Relaxed structures: C10H12N2O8S2

Biaxial strain was applied to C10H12N2O8S2 in the (001) plane. Positive strain is tensile. The atoms and the rest of the lattice relaxed, so that the only stress is the imposed one.

C10H12N2O8S2 (P-1), relaxed in HSE06+D3 (VASP):
{"group": "P-1", "cell": {"a": 6.743, "b": 7.041, "c": 7.955, "alpha": 71.08, "beta": 87.91, "gamma": 79.15}, "sites": [["C", "2i", 0.0353, 0.2374, 0.0253], ["C", "2i", 0.0573, 0.2576, 0.363], ["C", "2i", 0.1152, 0.7856, 0.6953], ["C", "2i", 0.1262, 0.7965, 0.8655], ["C", "2i", 0.2155, 0.2887, 0.249], ["H", "2i", 0.0376, 0.2336, 0.8905], ["H", "2i", 0.0696, 0.266, 0.4954], ["H", "2i", 0.2406, 0.8108, 0.6075], ["H", "2i", 0.2587, 0.8299, 0.9135], ["H", "2i", 0.3162, 0.3104, 0.9983], ["H", "2i", 0.3544, 0.3243, 0.2825], ["N", "2i", 0.1989, 0.2797, 0.0851], ["O", "2i", 0.2452, 0.7893, 0.2923], ["O", "2i", 0.4288, 0.1032, 0.742], ["O", "2i", 0.452, 0.4112, 0.5254], ["O", "2i", 0.4833, 0.3811, 0.84], ["S", "2i", 0.4586, 0.7387, 0.2771]]}

C10H12N2O8S2 (P-1), -2% biaxial strain in the (001) plane, relaxed in HSE06+D3 (VASP):
{"group": "P-1", "cell": {"a": 6.601, "b": 6.898, "c": 8.041, "alpha": 72.95, "beta": 87.77, "gamma": 78.99}, "sites": [["C", "2i", 0.0315, 0.238, 0.0232], ["C", "2i", 0.0546, 0.2545, 0.359], ["C", "2i", 0.1203, 0.7913, 0.6994], ["C", "2i", 0.1318, 0.8002, 0.8689], ["C", "2i", 0.2149, 0.2891, 0.2462], ["H", "2i", 0.033, 0.2366, 0.889], ["H", "2i", 0.0672, 0.2621, 0.4904], ["H", "2i", 0.2474, 0.8206, 0.6127], ["H", "2i", 0.2664, 0.8354, 0.9166], ["H", "2i", 0.316, 0.3153, 0.9972], ["H", "2i", 0.3561, 0.3262, 0.28], ["N", "2i", 0.198, 0.2816, 0.0833], ["O", "2i", 0.2389, 0.7841, 0.298], ["O", "2i", 0.4311, 0.1013, 0.7342], ["O", "2i", 0.4514, 0.4101, 0.5247], ["O", "2i", 0.479, 0.3881, 0.8341], ["S", "2i", 0.4575, 0.7359, 0.2827]]}

C10H12N2O8S2 (P-1), -2% biaxial strain in the (001) plane, relaxed in rVV10 (our DFT code):
{"group": "P-1", "cell": {"a": 6.616, "b": 6.846, "c": 8.046, "alpha": 73.96, "beta": 87.66, "gamma": 78.22}, "sites": [["C", "2i", 0.0294, 0.2383, 0.0256], ["C", "2i", 0.0511, 0.2542, 0.3648], ["C", "2i", 0.1251, 0.7893, 0.6957], ["C", "2i", 0.1354, 0.7981, 0.8666], ["C", "2i", 0.2134, 0.2875, 0.253], ["H", "2i", 0.0318, 0.2365, 0.8908], ["H", "2i", 0.0628, 0.2614, 0.4974], ["H", "2i", 0.2535, 0.8168, 0.6095], ["H", "2i", 0.2708, 0.8313, 0.9162], ["H", "2i", 0.317, 0.3141, 0.0027], ["H", "2i", 0.3554, 0.3227, 0.2884], ["N", "2i", 0.1974, 0.2806, 0.088], ["O", "2i", 0.2304, 0.7932, 0.2952], ["O", "2i", 0.4294, 0.0961, 0.7433], ["O", "2i", 0.4474, 0.4069, 0.5274], ["O", "2i", 0.4851, 0.3935, 0.8425], ["S", "2i", 0.4538, 0.7388, 0.2763]]}

C10H12N2O8S2 (P-1), -2% biaxial strain in the (001) plane, relaxed in r2SCAN+D3(BJ) (our DFT code):
{"group": "P-1", "cell": {"a": 6.647, "b": 6.786, "c": 7.973, "alpha": 73.22, "beta": 87.47, "gamma": 78.39}, "sites": [["C", "2i", 0.0346, 0.2384, 0.0232], ["C", "2i", 0.0509, 0.2531, 0.3636], ["C", "2i", 0.1231, 0.7886, 0.6988], ["C", "2i", 0.1309, 0.7968, 0.8705], ["C", "2i", 0.2135, 0.2853, 0.2527], ["H", "2i", 0.0395, 0.2373, 0.8878], ["H", "2i", 0.0606, 0.26, 0.4966], ["H", "2i", 0.252, 0.8148, 0.6135], ["H", "2i", 0.2645, 0.8282, 0.9218], ["H", "2i", 0.3193, 0.3123, 0.0025], ["H", "2i", 0.3541, 0.3191, 0.2891], ["N", "2i", 0.2, 0.2788, 0.0873], ["O", "2i", 0.2369, 0.7891, 0.2949], ["O", "2i", 0.4301, 0.0982, 0.7455], ["O", "2i", 0.4493, 0.4083, 0.5273], ["O", "2i", 0.4826, 0.3967, 0.8392], ["S", "2i", 0.4562, 0.736, 0.2768]]}

C10H12N2O8S2 (P-1), -1% biaxial strain in the (001) plane, relaxed in HSE06+D3 (VASP):
{"group": "P-1", "cell": {"a": 6.668, "b": 6.968, "c": 8.004, "alpha": 71.97, "beta": 87.82, "gamma": 78.99}, "sites": [["C", "2i", 0.0327, 0.2374, 0.0252], ["C", "2i", 0.0559, 0.2564, 0.3614], ["C", "2i", 0.1177, 0.7889, 0.6963], ["C", "2i", 0.1293, 0.7992, 0.8658], ["C", "2i", 0.2146, 0.2898, 0.2476], ["H", "2i", 0.0342, 0.2345, 0.8908], ["H", "2i", 0.0686, 0.2647, 0.493], ["H", "2i", 0.2436, 0.8167, 0.6085], ["H", "2i", 0.2627, 0.8343, 0.913], ["H", "2i", 0.3151, 0.3135, 0.9977], ["H", "2i", 0.3546, 0.3268, 0.2806], ["N", "2i", 0.1977, 0.2811, 0.0844], ["O", "2i", 0.2418, 0.786, 0.2943], ["O", "2i", 0.4305, 0.1021, 0.7385], ["O", "2i", 0.4519, 0.4106, 0.5251], ["O", "2i", 0.48, 0.3853, 0.8369], ["S", "2i", 0.4581, 0.737, 0.2795]]}

C10H12N2O8S2 (P-1), -1% biaxial strain in the (001) plane, relaxed in rVV10 (our DFT code):
{"group": "P-1", "cell": {"a": 6.684, "b": 6.916, "c": 8.006, "alpha": 72.96, "beta": 87.73, "gamma": 78.22}, "sites": [["C", "2i", 0.0298, 0.2377, 0.0267], ["C", "2i", 0.0522, 0.2565, 0.3663], ["C", "2i", 0.1226, 0.7869, 0.6932], ["C", "2i", 0.1334, 0.7972, 0.8643], ["C", "2i", 0.2127, 0.2887, 0.2531], ["H", "2i", 0.0319, 0.2344, 0.8916], ["H", "2i", 0.0644, 0.2645, 0.4991], ["H", "2i", 0.2496, 0.813, 0.6059], ["H", "2i", 0.2677, 0.8304, 0.9131], ["H", "2i", 0.3152, 0.3125, 0.0018], ["H", "2i", 0.3534, 0.3243, 0.2875], ["N", "2i", 0.1963, 0.2804, 0.0878], ["O", "2i", 0.2331, 0.7958, 0.2919], ["O", "2i", 0.4291, 0.0963, 0.747], ["O", "2i", 0.4482, 0.4071, 0.5274], ["O", "2i", 0.4865, 0.3898, 0.8449], ["S", "2i", 0.4541, 0.7406, 0.2736]]}

C10H12N2O8S2 (P-1), -1% biaxial strain in the (001) plane, relaxed in r2SCAN+D3(BJ) (our DFT code):
{"group": "P-1", "cell": {"a": 6.715, "b": 6.855, "c": 7.935, "alpha": 72.25, "beta": 87.49, "gamma": 78.39}, "sites": [["C", "2i", 0.0354, 0.2378, 0.0243], ["C", "2i", 0.052, 0.2551, 0.3653], ["C", "2i", 0.1208, 0.7863, 0.6963], ["C", "2i", 0.1288, 0.7958, 0.8682], ["C", "2i", 0.213, 0.286, 0.2531], ["H", "2i", 0.0402, 0.2351, 0.8887], ["H", "2i", 0.0619, 0.2627, 0.4986], ["H", "2i", 0.2484, 0.811, 0.61], ["H", "2i", 0.2613, 0.8271, 0.9189], ["H", "2i", 0.318, 0.3105, 0.002], ["H", "2i", 0.3523, 0.3201, 0.2886], ["N", "2i", 0.1993, 0.2783, 0.0874], ["O", "2i", 0.2393, 0.7911, 0.2919], ["O", "2i", 0.4304, 0.0983, 0.7494], ["O", "2i", 0.4501, 0.4085, 0.5276], ["O", "2i", 0.4841, 0.3931, 0.8417], ["S", "2i", 0.4563, 0.7375, 0.2741]]}

C10H12N2O8S2 (P-1), +1% biaxial strain in the (001) plane, relaxed in HSE06+D3 (VASP):
{"group": "P-1", "cell": {"a": 6.803, "b": 7.11, "c": 7.929, "alpha": 70.1, "beta": 88.01, "gamma": 78.99}, "sites": [["C", "2i", 0.0341, 0.2358, 0.0291], ["C", "2i", 0.0595, 0.2616, 0.3652], ["C", "2i", 0.1121, 0.7828, 0.6902], ["C", "2i", 0.1248, 0.7968, 0.8596], ["C", "2i", 0.2147, 0.2917, 0.2489], ["H", "2i", 0.0349, 0.2293, 0.8948], ["H", "2i", 0.0735, 0.2718, 0.4969], ["H", "2i", 0.2352, 0.8068, 0.6004], ["H", "2i", 0.2565, 0.8316, 0.9051], ["H", "2i", 0.3126, 0.309, 0.9977], ["H", "2i", 0.3525, 0.3288, 0.2797], ["N", "2i", 0.1967, 0.2797, 0.0857], ["O", "2i", 0.2474, 0.7906, 0.2872], ["O", "2i", 0.4294, 0.1033, 0.7458], ["O", "2i", 0.4528, 0.4115, 0.5256], ["O", "2i", 0.4822, 0.3783, 0.8428], ["S", "2i", 0.4593, 0.7399, 0.2737]]}

C10H12N2O8S2 (P-1), +1% biaxial strain in the (001) plane, relaxed in rVV10 (our DFT code):
{"group": "P-1", "cell": {"a": 6.819, "b": 7.056, "c": 7.926, "alpha": 71.07, "beta": 87.84, "gamma": 78.22}, "sites": [["C", "2i", 0.0315, 0.2366, 0.0298], ["C", "2i", 0.0535, 0.2612, 0.3702], ["C", "2i", 0.1184, 0.7821, 0.6878], ["C", "2i", 0.129, 0.7955, 0.8593], ["C", "2i", 0.2109, 0.2914, 0.2549], ["H", "2i", 0.0339, 0.2301, 0.8944], ["H", "2i", 0.0657, 0.2709, 0.5034], ["H", "2i", 0.2429, 0.8056, 0.5988], ["H", "2i", 0.2608, 0.8291, 0.907], ["H", "2i", 0.3124, 0.3096, 0.002], ["H", "2i", 0.3488, 0.3278, 0.2877], ["N", "2i", 0.1947, 0.2802, 0.0891], ["O", "2i", 0.2387, 0.8, 0.2844], ["O", "2i", 0.4284, 0.0971, 0.7549], ["O", "2i", 0.4495, 0.4078, 0.5277], ["O", "2i", 0.4884, 0.3832, 0.8505], ["S", "2i", 0.4553, 0.7434, 0.2676]]}

C10H12N2O8S2 (P-1), +1% biaxial strain in the (001) plane, relaxed in r2SCAN+D3(BJ) (our DFT code):
{"group": "P-1", "cell": {"a": 6.851, "b": 6.995, "c": 7.864, "alpha": 70.3, "beta": 87.57, "gamma": 78.39}, "sites": [["C", "2i", 0.0356, 0.2362, 0.0279], ["C", "2i", 0.0546, 0.2605, 0.3685], ["C", "2i", 0.116, 0.7806, 0.6903], ["C", "2i", 0.1252, 0.794, 0.862], ["C", "2i", 0.2118, 0.2888, 0.2536], ["H", "2i", 0.0396, 0.2298, 0.8924], ["H", "2i", 0.0657, 0.2703, 0.5019], ["H", "2i", 0.2407, 0.8021, 0.6018], ["H", "2i", 0.2559, 0.8256, 0.9106], ["H", "2i", 0.3142, 0.3067, 0.001], ["H", "2i", 0.3488, 0.3238, 0.2865], ["N", "2i", 0.197, 0.2776, 0.088], ["O", "2i", 0.2438, 0.7943, 0.2845], ["O", "2i", 0.4317, 0.0979, 0.7573], ["O", "2i", 0.4519, 0.4088, 0.528], ["O", "2i", 0.4858, 0.3858, 0.8474], ["S", "2i", 0.4565, 0.7406, 0.268]]}

C10H12N2O8S2 (P-1), +2% biaxial strain in the (001) plane, relaxed in HSE06+D3 (VASP):
{"group": "P-1", "cell": {"a": 6.87, "b": 7.182, "c": 7.892, "alpha": 69.12, "beta": 88.14, "gamma": 79.0}, "sites": [["C", "2i", 0.0349, 0.2351, 0.0316], ["C", "2i", 0.0613, 0.264, 0.3674], ["C", "2i", 0.1095, 0.7795, 0.687], ["C", "2i", 0.1226, 0.7951, 0.8563], ["C", "2i", 0.215, 0.292, 0.2503], ["H", "2i", 0.0355, 0.227, 0.8974], ["H", "2i", 0.0758, 0.2751, 0.4993], ["H", "2i", 0.2313, 0.8015, 0.5964], ["H", "2i", 0.2536, 0.8294, 0.9012], ["H", "2i", 0.3119, 0.3059, 0.9988], ["H", "2i", 0.352, 0.3286, 0.2803], ["N", "2i", 0.1966, 0.2786, 0.0872], ["O", "2i", 0.2496, 0.7926, 0.2834], ["O", "2i", 0.4299, 0.1028, 0.7487], ["O", "2i", 0.4534, 0.4119, 0.5257], ["O", "2i", 0.4831, 0.3736, 0.8462], ["S", "2i", 0.4594, 0.7419, 0.2707]]}

C10H12N2O8S2 (P-1), +2% biaxial strain in the (001) plane, relaxed in rVV10 (our DFT code):
{"group": "P-1", "cell": {"a": 6.886, "b": 7.126, "c": 7.886, "alpha": 70.09, "beta": 87.96, "gamma": 78.23}, "sites": [["C", "2i", 0.0317, 0.2359, 0.0325], ["C", "2i", 0.055, 0.2641, 0.3727], ["C", "2i", 0.1159, 0.7791, 0.684], ["C", "2i", 0.1272, 0.7944, 0.8554], ["C", "2i", 0.2104, 0.2928, 0.2561], ["H", "2i", 0.0337, 0.2276, 0.8972], ["H", "2i", 0.0678, 0.2749, 0.506], ["H", "2i", 0.2389, 0.801, 0.5939], ["H", "2i", 0.258, 0.828, 0.9021], ["H", "2i", 0.3105, 0.3078, 0.0026], ["H", "2i", 0.3472, 0.3294, 0.2877], ["N", "2i", 0.1937, 0.2798, 0.0904], ["O", "2i", 0.2416, 0.8017, 0.2794], ["O", "2i", 0.4283, 0.0973, 0.7591], ["O", "2i", 0.4502, 0.4081, 0.528], ["O", "2i", 0.4883, 0.38, 0.8539], ["S", "2i", 0.4561, 0.7448, 0.2639]]}

C10H12N2O8S2 (P-1), +2% biaxial strain in the (001) plane, relaxed in r2SCAN+D3(BJ) (our DFT code):
{"group": "P-1", "cell": {"a": 6.918, "b": 7.066, "c": 7.827, "alpha": 69.31, "beta": 87.7, "gamma": 78.39}, "sites": [["C", "2i", 0.0358, 0.2352, 0.0305], ["C", "2i", 0.0563, 0.2638, 0.3705], ["C", "2i", 0.1133, 0.7773, 0.6869], ["C", "2i", 0.1233, 0.7928, 0.8583], ["C", "2i", 0.2116, 0.2903, 0.2543], ["H", "2i", 0.0392, 0.2268, 0.8952], ["H", "2i", 0.0681, 0.2749, 0.5037], ["H", "2i", 0.2365, 0.7971, 0.5973], ["H", "2i", 0.2532, 0.8245, 0.9058], ["H", "2i", 0.3125, 0.3044, 0.0013], ["H", "2i", 0.3476, 0.3255, 0.2858], ["N", "2i", 0.1961, 0.2771, 0.0889], ["O", "2i", 0.2461, 0.7957, 0.2799], ["O", "2i", 0.4325, 0.0973, 0.7612], ["O", "2i", 0.4527, 0.409, 0.5283], ["O", "2i", 0.486, 0.3818, 0.8507], ["S", "2i", 0.4568, 0.7423, 0.2646]]}

C10H12N2O8S2 (P-1), +2% biaxial strain in the (001) plane, other dimensions held, relaxed in HSE06+D3 (VASP):
{"group": "P-1", "cell": {"a": 6.87, "b": 7.18, "c": 7.994, "alpha": 70.82, "beta": 88.01, "gamma": 78.99}, "sites": [["C", "2i", 0.0347, 0.2361, 0.0262], ["C", "2i", 0.0654, 0.2594, 0.36], ["C", "2i", 0.1059, 0.7837, 0.6936], ["C", "2i", 0.1213, 0.7963, 0.8621], ["C", "2i", 0.2176, 0.2898, 0.2433], ["H", "2i", 0.0333, 0.2307, 0.8926], ["H", "2i", 0.0815, 0.2689, 0.4908], ["H", "2i", 0.2266, 0.8075, 0.6033], ["H", "2i", 0.2528, 0.8299, 0.9067], ["H", "2i", 0.3108, 0.3081, 0.9929], ["H", "2i", 0.3548, 0.3262, 0.2732], ["N", "2i", 0.1972, 0.2789, 0.0813], ["O", "2i", 0.2513, 0.7887, 0.2912], ["O", "2i", 0.4279, 0.108, 0.7369], ["O", "2i", 0.4532, 0.4127, 0.5238], ["O", "2i", 0.4798, 0.3772, 0.8394], ["S", "2i", 0.4613, 0.738, 0.2786]]}

C10H12N2O8S2 (P-1), +2% biaxial strain in the (001) plane, other dimensions held, relaxed in rVV10 (our DFT code):
{"group": "P-1", "cell": {"a": 6.886, "b": 7.125, "c": 7.985, "alpha": 71.67, "beta": 87.81, "gamma": 78.22}, "sites": [["C", "2i", 0.0303, 0.2362, 0.028], ["C", "2i", 0.06, 0.2609, 0.3652], ["C", "2i", 0.1117, 0.7827, 0.6892], ["C", "2i", 0.1263, 0.796, 0.8592], ["C", "2i", 0.2132, 0.2917, 0.2481], ["H", "2i", 0.0293, 0.2297, 0.8937], ["H", "2i", 0.0755, 0.2707, 0.4971], ["H", "2i", 0.2329, 0.8061, 0.5985], ["H", "2i", 0.2581, 0.8296, 0.9044], ["H", "2i", 0.3085, 0.3094, 0.9958], ["H", "2i", 0.3504, 0.3289, 0.2782], ["N", "2i", 0.1935, 0.28, 0.084], ["O", "2i", 0.2426, 0.7982, 0.2876], ["O", "2i", 0.4271, 0.1016, 0.7476], ["O", "2i", 0.4501, 0.4088, 0.5261], ["O", "2i", 0.4861, 0.3821, 0.8478], ["S", "2i", 0.4573, 0.7416, 0.2717]]}

C10H12N2O8S2 (P-1), +2% biaxial strain in the (001) plane, other dimensions held, relaxed in r2SCAN+D3(BJ) (our DFT code):
{"group": "P-1", "cell": {"a": 6.918, "b": 7.063, "c": 7.897, "alpha": 71.08, "beta": 87.47, "gamma": 78.39}, "sites": [["C", "2i", 0.0351, 0.236, 0.0255], ["C", "2i", 0.0591, 0.2597, 0.3645], ["C", "2i", 0.1107, 0.7817, 0.692], ["C", "2i", 0.1226, 0.7945, 0.863], ["C", "2i", 0.2131, 0.2886, 0.2481], ["H", "2i", 0.0368, 0.23, 0.8903], ["H", "2i", 0.0724, 0.2693, 0.4972], ["H", "2i", 0.2328, 0.8035, 0.6021], ["H", "2i", 0.2529, 0.826, 0.9101], ["H", "2i", 0.3109, 0.3069, 0.9955], ["H", "2i", 0.3491, 0.3241, 0.2794], ["N", "2i", 0.196, 0.2775, 0.0834], ["O", "2i", 0.2476, 0.7921, 0.288], ["O", "2i", 0.4303, 0.1029, 0.7496], ["O", "2i", 0.4525, 0.4098, 0.5263], ["O", "2i", 0.4837, 0.3852, 0.8452], ["S", "2i", 0.4585, 0.7385, 0.2722]]}
